Relaxed structures: TiTaN

In TiTaN, every Ta atom was replaced by V or Mo. Each began in the structure of TiTaN, and the atoms and the lattice relaxed within its symmetry.

TiTaN (P4/mmm), relaxed in r2SCAN (our DFT code):
{"group": "P4/mmm", "cell": {"a": 2.934, "c": 4.404}, "sites": [["N", "1c", 0.5, 0.5, 0], ["Ta", "1d", 0.5, 0.5, 0.5], ["Ti", "1a", 0, 0, 0]]}

TiTaN (P4/mmm), relaxed in PBEsol (our DFT code):
{"group": "P4/mmm", "cell": {"a": 2.922, "c": 4.355}, "sites": [["N", "1c", 0.5, 0.5, 0], ["Ta", "1d", 0.5, 0.5, 0.5], ["Ti", "1a", 0, 0, 0]]}

TiTaN (P4/mmm), relaxed in LDA (GPAW):
{"group": "P4/mmm", "cell": {"a": 2.905, "c": 4.315}, "sites": [["N", "1c", 0.5, 0.5, 0], ["Ta", "1d", 0.5, 0.5, 0.5], ["Ti", "1a", 0, 0, 0]]}

TiTaN (P4/mmm), relaxed in SCAN+rVV10 (VASP):
{"group": "P4/mmm", "cell": {"a": 2.919, "c": 4.394}, "sites": [["N", "1c", 0.5, 0.5, 0], ["Ta", "1d", 0.5, 0.5, 0.5], ["Ti", "1a", 0, 0, 0]]}

TiVN (P4/mmm), unstable to distortion according to a learned potential, relaxed in PBEsol (our DFT code):
{"group": "P4/mmm", "cell": {"a": 2.951, "c": 3.86}, "sites": [["N", "1c", 0.5, 0.5, 0], ["Ti", "1a", 0, 0, 0], ["V", "1d", 0.5, 0.5, 0.5]]}

TiVN (P4/mmm), unstable to distortion according to a learned potential, relaxed in LDA (GPAW):
{"group": "P4/mmm", "cell": {"a": 2.928, "c": 3.838}, "sites": [["N", "1c", 0.5, 0.5, 0], ["Ti", "1a", 0, 0, 0], ["V", "1d", 0.5, 0.5, 0.5]]}

TiVN (P4/mmm), unstable to distortion according to a learned potential, relaxed in SCAN+rVV10 (VASP):
{"group": "P4/mmm", "cell": {"a": 2.961, "c": 3.883}, "sites": [["N", "1c", 0.5, 0.5, 0], ["Ti", "1a", 0, 0, 0], ["V", "1d", 0.5, 0.5, 0.5]]}

TiMoN (P4/mmm), unstable to distortion according to a learned potential, relaxed in PBEsol (our DFT code):
{"group": "P4/mmm", "cell": {"a": 2.901, "c": 4.186}, "sites": [["Mo", "1d", 0.5, 0.5, 0.5], ["N", "1c", 0.5, 0.5, 0], ["Ti", "1a", 0, 0, 0]]}

TiMoN (P4/mmm), unstable to distortion according to a learned potential, relaxed in LDA (GPAW):
{"group": "P4/mmm", "cell": {"a": 2.886, "c": 4.145}, "sites": [["Mo", "1d", 0.5, 0.5, 0.5], ["N", "1c", 0.5, 0.5, 0], ["Ti", "1a", 0, 0, 0]]}

TiMoN (P4/mmm), unstable to distortion according to a learned potential, relaxed in SCAN+rVV10 (VASP):
{"group": "P4/mmm", "cell": {"a": 2.903, "c": 4.243}, "sites": [["Mo", "1d", 0.5, 0.5, 0.5], ["N", "1c", 0.5, 0.5, 0], ["Ti", "1a", 0, 0, 0]]}

TiVN (P4/mmm), held on the lattice of TiTaN, relaxed in r2SCAN (our DFT code):
{"group": "P4/mmm", "cell": {"a": 2.934, "c": 4.404}, "sites": [["N", "1c", 0.5, 0.5, 0], ["Ti", "1a", 0, 0, 0], ["V", "1d", 0.5, 0.5, 0.5]]}

TiVN (P4/mmm), held on the lattice of TiTaN, relaxed in PBEsol (our DFT code):
{"group": "P4/mmm", "cell": {"a": 2.922, "c": 4.355}, "sites": [["N", "1c", 0.5, 0.5, 0], ["Ti", "1a", 0, 0, 0], ["V", "1d", 0.5, 0.5, 0.5]]}

TiVN (P4/mmm), held on the lattice of TiTaN, relaxed in LDA (GPAW):
{"group": "P4/mmm", "cell": {"a": 2.905, "c": 4.315}, "sites": [["N", "1c", 0.5, 0.5, 0], ["Ti", "1a", 0, 0, 0], ["V", "1d", 0.5, 0.5, 0.5]]}

TiVN (P4/mmm), held on the lattice of TiTaN, relaxed in SCAN+rVV10 (VASP):
{"group": "P4/mmm", "cell": {"a": 2.919, "c": 4.394}, "sites": [["N", "1c", 0.5, 0.5, 0], ["Ti", "1a", 0, 0, 0], ["V", "1d", 0.5, 0.5, 0.5]]}
